Relaxed structures: RbYV2O6

In RbYV2O6, every V atom was replaced by Cr or Mo. Each began in the structure of RbYV2O6, and the atoms and the lattice relaxed within its symmetry.

RbYMo2O6 (P4/mmm), held on the lattice of RbYV2O6, relaxed in PBE:
{"group": "P4/mmm", "cell": {"a": 3.878, "c": 7.605}, "sites": [["Mo", "2h", 0.5, 0.5, 0.252], ["O", "1c", 0.5, 0.5, 0], ["O", "1d", 0.5, 0.5, 0.5], ["O", "4i", 0, 0.5, 0.2227], ["Rb", "1b", 0, 0, 0.5], ["Y", "1a", 0, 0, 0]]}
